Relaxed structures: TiSnS4

One point defect at a time was put into TiSnS4: S vacancy (site 1 of 4); S vacancy (site 4 of 4); Ti-on-Sn antisite. The perfect cell has 36 atoms. Its lattice was held, and the atoms relaxed.

TiSnS4 (P-3m1), relaxed in r2SCAN+D3(BJ):
{"group": "P-3m1", "cell": {"a": 3.544, "c": 23.321}, "sites": [["S", "2d", "1/3", "2/3", 0.1949], ["S", "2d", "1/3", "2/3", 0.4379], ["S", "2d", "1/3", "2/3", 0.6776], ["S", "2d", "1/3", "2/3", 0.9339], ["Sn", "2c", 0, 0, 0.1305], ["Ti", "2c", 0, 0, 0.3801]]}

TiSnS4 (P-3m1), relaxed in rVV10:
{"group": "P-3m1", "cell": {"a": 3.602, "c": 23.189}, "sites": [["S", "2d", "1/3", "2/3", 0.1962], ["S", "2d", "1/3", "2/3", 0.4383], ["S", "2d", "1/3", "2/3", 0.6787], ["S", "2d", "1/3", "2/3", 0.9362], ["Sn", "2c", 0, 0, 0.13], ["Ti", "2c", 0, 0, 0.3798]]}

A neutral S vacancy (site 1 of 4) in TiSnS4 (P-3m1), 36-atom cell, spin-polarized, relaxed in r2SCAN+D3(BJ):
{"group": "P31m", "cell": {"a": 6.139, "c": 23.321}, "sites": [["S", "1a", 0, 0, 0.1947], ["S", "1a", 0, 0, 0.4376], ["S", "1a", 0, 0, 0.9344], ["S", "2b", "1/3", "2/3", 0.1948], ["S", "2b", "1/3", "2/3", 0.4381], ["S", "2b", "1/3", "2/3", 0.6788], ["S", "2b", "1/3", "2/3", 0.9341], ["S", "3c", 0, 0.2983, 0.5647], ["S", "3c", 0, 0.3322, 0.8054], ["S", "3c", 0, 0.3334, 0.066], ["S", "3c", 0, 0.3334, 0.3221], ["Sn", "3c", 0, 0.6667, 0.1305], ["Sn", "3c", 0, 0.667, 0.87], ["Ti", "3c", 0, 0.6074, 0.6159], ["Ti", "3c", 0, 0.6662, 0.3798]]}

A neutral S vacancy (site 1 of 4) in TiSnS4 (P-3m1), 36-atom cell, spin-polarized, relaxed in rVV10:
{"group": "P31m", "cell": {"a": 6.239, "c": 23.189}, "sites": [["S", "1a", 0, 0, 0.1962], ["S", "1a", 0, 0, 0.438], ["S", "1a", 0, 0, 0.9364], ["S", "2b", "1/3", "2/3", 0.1962], ["S", "2b", "1/3", "2/3", 0.4386], ["S", "2b", "1/3", "2/3", 0.6801], ["S", "2b", "1/3", "2/3", 0.936], ["S", "3c", 0, 0.2974, 0.5649], ["S", "3c", 0, 0.3316, 0.8036], ["S", "3c", 0, 0.3334, 0.0638], ["S", "3c", 0, 0.3334, 0.3211], ["Sn", "3c", 0, 0.6666, 0.1301], ["Sn", "3c", 0, 0.6672, 0.8701], ["Ti", "3c", 0, 0.6055, 0.6165], ["Ti", "3c", 0, 0.666, 0.3795]]}

A neutral S vacancy (site 4 of 4) in TiSnS4 (P-3m1), 36-atom cell, spin-polarized, relaxed in r2SCAN+D3(BJ):
{"group": "P31m", "cell": {"a": 6.139, "c": 23.321}, "sites": [["S", "1a", 0, 0, 0.1944], ["S", "1a", 0, 0, 0.678], ["S", "1a", 0, 0, 0.9341], ["S", "2b", "1/3", "2/3", 0.1948], ["S", "2b", "1/3", "2/3", 0.439], ["S", "2b", "1/3", "2/3", 0.6778], ["S", "2b", "1/3", "2/3", 0.9341], ["S", "3c", 0, 0.2986, 0.3249], ["S", "3c", 0, 0.3324, 0.562], ["S", "3c", 0, 0.3333, 0.8053], ["S", "3c", 0, 0.3334, 0.0659], ["Sn", "3c", 0, 0.6664, 0.1302], ["Sn", "3c", 0, 0.6667, 0.8696], ["Ti", "3c", 0, 0.6073, 0.3764], ["Ti", "3c", 0, 0.6669, 0.6202]]}

A neutral S vacancy (site 4 of 4) in TiSnS4 (P-3m1), 36-atom cell, spin-polarized, relaxed in rVV10:
{"group": "P31m", "cell": {"a": 6.239, "c": 23.189}, "sites": [["S", "1a", 0, 0, 0.1957], ["S", "1a", 0, 0, 0.679], ["S", "1a", 0, 0, 0.9361], ["S", "2b", "1/3", "2/3", 0.1961], ["S", "2b", "1/3", "2/3", 0.4398], ["S", "2b", "1/3", "2/3", 0.6788], ["S", "2b", "1/3", "2/3", 0.9361], ["S", "3c", 0, 0.2978, 0.3247], ["S", "3c", 0, 0.3321, 0.5615], ["S", "3c", 0, 0.3333, 0.8036], ["S", "3c", 0, 0.3334, 0.0636], ["Sn", "3c", 0, 0.6664, 0.1297], ["Sn", "3c", 0, 0.6667, 0.8697], ["Ti", "3c", 0, 0.6054, 0.3765], ["Ti", "3c", 0, 0.667, 0.6205]]}

A neutral Ti-on-Sn antisite in TiSnS4 (P-3m1), 36-atom cell, relaxed in r2SCAN+D3(BJ):
{"group": "P31m", "cell": {"a": 6.139, "c": 23.321}, "sites": [["S", "3c", 0, 0.3292, 0.9325], ["S", "3c", 0, 0.3331, 0.6788], ["S", "3c", 0, 0.3334, 0.4379], ["S", "3c", 0, 0.3336, 0.1933], ["S", "3c", 0, 0.6664, 0.5631], ["S", "3c", 0, 0.6668, 0.3222], ["S", "3c", 0, 0.6669, 0.0644], ["S", "3c", 0, 0.6865, 0.8076], ["Sn", "1a", 0, 0, 0.129], ["Sn", "2b", "1/3", "2/3", 0.1288], ["Sn", "2b", "1/3", "2/3", 0.8657], ["Ti", "1a", 0, 0, 0.3803], ["Ti", "1a", 0, 0, 0.6203], ["Ti", "1a", 0, 0, 0.8792], ["Ti", "2b", "1/3", "2/3", 0.38], ["Ti", "2b", "1/3", "2/3", 0.6213]]}

A neutral Ti-on-Sn antisite in TiSnS4 (P-3m1), 36-atom cell, relaxed in rVV10:
{"group": "P31m", "cell": {"a": 6.239, "c": 23.189}, "sites": [["S", "3c", 0, 0.3282, 0.9343], ["S", "3c", 0, 0.3323, 0.6799], ["S", "3c", 0, 0.3336, 0.1948], ["S", "3c", 0, 0.335, 0.4382], ["S", "3c", 0, 0.6651, 0.5629], ["S", "3c", 0, 0.6669, 0.0623], ["S", "3c", 0, 0.6679, 0.3211], ["S", "3c", 0, 0.6919, 0.8063], ["Sn", "1a", 0, 0, 0.1287], ["Sn", "2b", "1/3", "2/3", 0.1285], ["Sn", "2b", "1/3", "2/3", 0.8641], ["Ti", "1a", 0, 0, 0.3853], ["Ti", "1a", 0, 0, 0.6159], ["Ti", "1a", 0, 0, 0.8832], ["Ti", "2b", "1/3", "2/3", 0.3769], ["Ti", "2b", "1/3", "2/3", 0.6243]]}
